Relaxed structures: BaCd2CSe

One point defect at a time was put into strained BaCd2CSe: Cd vacancy (3-fold site); Se-on-Cd antisite (7-fold site); O interstitial. The perfect cell has 30 atoms. Its lattice was held, and the atoms relaxed.

A neutral Cd vacancy (3-fold site) in BaCd2CSe (P3m1), under -1% of biaxial strain in the (0001) plane (on the ordered crystal's own axes), 30-atom cell, spin-polarized, relaxed in PBE (VASP):
{"group": "P31m", "cell": {"a": 7.332, "c": 15.567}, "sites": [["Ba", "3c", 0, 0.6637, 0.4794], ["Ba", "3c", 0, 0.688, 0.9662], ["C", "3c", 0, 0.3342, 0.36], ["C", "3c", 0, 0.3685, 0.8628], ["Cd", "1a", 0, 0, 0.33], ["Cd", "2b", "1/3", "2/3", 0.33], ["Cd", "2b", "1/3", "2/3", 0.8268], ["Cd", "3c", 0, 0.3067, 0.7205], ["Cd", "3c", 0, 0.3392, 0.2092], ["Se", "1a", 0, 0, 0.1255], ["Se", "1a", 0, 0, 0.6232], ["Se", "2b", "1/3", "2/3", 0.1169], ["Se", "2b", "1/3", "2/3", 0.6249]]}

A neutral Se-on-Cd antisite (7-fold site) in BaCd2CSe (P3m1), under -1% of biaxial strain in the (0001) plane (on the ordered crystal's own axes), 30-atom cell, spin-polarized, relaxed in PBE (VASP):
{"group": "P31m", "cell": {"a": 7.332, "c": 15.567}, "sites": [["Ba", "3c", 0, 0.3334, 0.4737], ["Ba", "3c", 0, 0.3403, 0.9806], ["C", "1a", 0, 0, 0.3592], ["C", "1a", 0, 0, 0.919], ["C", "2b", "1/3", "2/3", 0.3603], ["C", "2b", "1/3", "2/3", 0.8507], ["Cd", "1a", 0, 0, 0.2121], ["Cd", "2b", "1/3", "2/3", 0.2132], ["Cd", "2b", "1/3", "2/3", 0.6846], ["Cd", "3c", 0, 0.5998, 0.8112], ["Cd", "3c", 0, 0.6674, 0.3297], ["Se", "1a", 0, 0, 0.7996], ["Se", "3c", 0, 0.6666, 0.1213], ["Se", "3c", 0, 0.6732, 0.6142]]}

A neutral O interstitial in BaCd2CSe (P3m1), under -1% of biaxial strain in the (0001) plane (on the ordered crystal's own axes), 30-atom cell, relaxed in PBE (VASP):
31
Lattice="0 7.3321 0 -6.3498 3.6661 0 0 0 15.5675" pbc="T T T"
Ba -0.044 2.492 0.339
Ba -4.326 9.824 0.339
Ba -2.185 6.186 0.441
C -2.185 1.28 2.117
C -4.295 4.949 2.101
C -0.075 4.949 2.101
Cd -0.036 0.086 2.612
Cd -2.185 3.68 2.572
Cd -4.334 7.418 2.612
Cd -2.185 1.283 4.422
Cd -4.234 4.96 4.401
Cd -0.135 4.96 4.401
Se -0.02 0.079 5.797
Se -4.349 7.411 5.797
Se -2.185 3.708 5.863
Ba -2.185 6.273 7.844
Ba -0.018 2.494 8.123
Ba -4.352 9.826 8.123
O -2.185 1.488 8.882
C -4.377 4.771 10.031
C -2.185 8.033 10.024
C -6.343 8.437 10.031
Cd -2.185 4.22 10.398
Cd -4.333 7.12 10.483
Cd -0.037 7.12 10.483
Cd -2.185 1.56 12.135
Cd -4.382 4.827 12.396
Cd -6.338 8.494 12.396
Se -4.216 7.366 13.652
Se -0.153 7.366 13.652
Se -2.185 3.76 13.767
